MgGd6Si2S14 (P3)

The starting structure is that of MgHo6Ge2S14 (P3), with Ho replaced by Gd, and Ge replaced by Si.

VASP relaxed the atoms and the lattice in PBE+U, with PBE PAW potentials (Mg, Si, S, Gd), a 520 eV cutoff, Gaussian smearing of 0.05 eV, U = 6 eV on Gd f and 3×3×4 k-points along the computed cell's own vectors. The spins are collinear and spin–orbit coupling is left out, so no moment has an orbital part. An atom's moment is the part within a sphere round it, so the atoms' moments needn't add up to the cell's. In a test, a search of spin orders like the one below ended with antiparallel spins for three in four known antiferromagnets, and with parallel ones for seven in eight ferromagnets.

Computing times, on virtual CPUs of a shared server
Method | k-points | Work | Runs | Total CPU time
PBE+U (VASP) | 3×3×4 | 1 cell of 23 atoms, relaxed | 4 | 22 h
A total includes any relaxation, mostly from another method's geometry, and further runs for band edges, spin states, other properties or references, whose cells and meshes can differ.

The PBE+U formation energy is against the pure elements, each relaxed by the same method. It includes the fitted corrections of Wang et al. (2021) that the Materials Project uses: −0.503 eV for each S. In a test on known compounds, such values lay typically 0.05 eV per atom from measured enthalpies, and over 0.18 in one case of ten. It doesn't show whether the crystal is stable against other compounds.

The crystal is trigonal (P3). Its 23-atom cell in extended XYZ format, in Å:
23
Lattice="10.0373 0 0 -5.0186 8.6926 0 0 0 5.673" pbc="T T T"
Mg 0 5.795 2.729
Si 5.019 2.898 4.737
Si 0 0 1.946
S 5.019 2.898 2.634
S 0 0 5.512
S 3.501 1.635 5.582
S 4.684 4.843 5.582
S 6.871 2.214 5.582
S 1.522 1.261 2.78
S 5.35 6.744 2.78
S 8.184 0.687 2.78
S -0.38 3.628 1.354
S -1.686 7.208 1.354
S 2.066 6.549 1.354
S 0.356 7.961 4.09
S 1.698 4.404 4.09
S -2.054 5.02 4.09
Gd 7.078 4.703 1.409
Gd 5.552 0.212 1.409
Gd 2.426 3.778 1.409
Gd 2.951 6.887 4.276
Gd -0.53 2.694 4.276
Gd -2.421 7.805 4.276

Spin moments in μB, in the same order of atoms:
PBE+U: 0.00 0.00 0.00 −0.02 −0.02 −0.02 −0.02 −0.02 −0.02 −0.02 −0.02 −0.04 −0.04 −0.04 −0.04 −0.04 −0.04 6.86 6.86 6.86 6.86 6.86 6.86

Property | Method and value
Net spin moment of the 23-atom cell | PBE+U gives 42.00 μB
Formation energy | PBE+U gives −1.958 eV/atom
Volume | PBE+U gives 21.52 Å³ per atom

In PBE+U the state given has parallel spins, and a gap at the computed k-points. Its spins started with sizes of 7 μB on Gd. The crystal was first relaxed from a start with parallel spins, and two other patterns of signs were then tried at that geometry. The first state is the one given. The nearest other had antiparallel spins that cancel, and lay within 1 meV per atom of Gd of it, above or below. So small a difference leaves the true order open. The relaxation kept the symmetry of the atoms and their starting spins. Any distortions of under 0.02 Å were then averaged out.